Relaxed structures: Zn

In pure Zn, every Zn atom was replaced by Tc or Cd. Each began in the structure of Zn, and the atoms and the lattice relaxed within its symmetry.

Zn (P63/mmc), relaxed in PW91 (SIESTA):
{"group": "P6_3/mmc", "cell": {"a": 2.644, "c": 4.783}, "sites": [["Zn", "2c", "1/3", "2/3", 0.25]]}

Tc (P63/mmc), relaxed in PW91 (SIESTA):
{"group": "P6_3/mmc", "cell": {"a": 2.762, "c": 4.412}, "sites": [["Tc", "2c", "1/3", "2/3", 0.25]]}

Cd (P63/mmc), relaxed in PW91 (SIESTA):
{"group": "P6_3/mmc", "cell": {"a": 3.056, "c": 5.471}, "sites": [["Cd", "2c", "1/3", "2/3", 0.25]]}
